MgTiRhPt (P-42m)

This crystal was built from MgScRhPt (F-43m) by rearranging the Mg and Sc atoms into a pattern of space group P-42m, then replacing Sc by Ti.

Method
Our DFT code relaxed the cell in r2SCAN, with our DFT code's soft PAW datasets, plane waves to 500 eV, Gaussian smearing of 0.1 eV. A copy was also relaxed with the hybrid HSE06 (our DFT code), PBEsol (our DFT code) and the machine-learned potential PET-OMAD-S.

Computing times, on virtual CPUs of a shared Intel Xeon server
Method | k-points | One run
r2SCAN (our DFT code) | 5×5×5 | 2.1 min on 1 CPU
r2SCAN (VASP) | 5×5×5 | not given
PBEsol (our DFT code) | 5×5×5 | 70 s on 1 CPU
MS-B86bl (VASP) | 5×5×5 | not given
HSE06 (our DFT code) | 5×5×5 | 1.9 min on 8 CPUs
PET-OMAD-S | n/a | under 1 s on 1 CPU
One run is the wall time to compute the 16-atom cell from scratch, at fixed geometry with those k-points, plus any analysis of its bands, orbitals and charges, which differs between methods.

A machine-learned potential finds that this structure, once disturbed, distorts and gains at least 11 meV per atom. HSE06 tends to make a metal's bands too wide and its moments too large, so a GGA is often nearer to measurement. The density of states is a broadened average over interpolated bands, and can be 20% or more from the value at the Fermi level itself.

Structure
The crystal is tetragonal (P-42m). Its primitive cell in extended XYZ format, in Å:
16
Lattice="0 6.3123 0 0 0 6.3123 6.076 0 0" pbc="T T T"
Mg 3.038 3.156 3.156
Mg 0 3.156 0
Mg 0 0 3.156
Mg 0 0 0
Ti 3.038 0 0
Ti 3.038 0 3.156
Ti 3.038 3.156 0
Ti 0 3.156 3.156
Rh 4.436 4.791 4.791
Rh 1.64 4.791 1.521
Rh 1.64 1.521 4.791
Rh 4.436 1.521 1.521
Pt 1.491 1.62 1.62
Pt 4.585 1.62 4.693
Pt 4.585 4.693 1.62
Pt 1.491 4.693 4.693

Properties
Formation energy (eV/atom): r2SCAN gives −0.854, HSE06 gives −0.946, PBEsol gives −0.769, PET-OMAD-S gives −0.775
Volume per atom (Å³): r2SCAN gives 15.13, HSE06 gives 15.01, PBEsol gives 14.91, PET-OMAD-S gives 14.86
Density of states within 0.4 eV of E_F (states/eV per atom): r2SCAN gives 0.62, HSE06 gives 0.45, PBEsol gives 0.68

It has no band gap in r2SCAN, and the states at the Fermi level are mainly Ti d and Rh d. It has none in HSE06 either.

Stability
At 0 K, PET-OMAD-S finds it unstable against strain.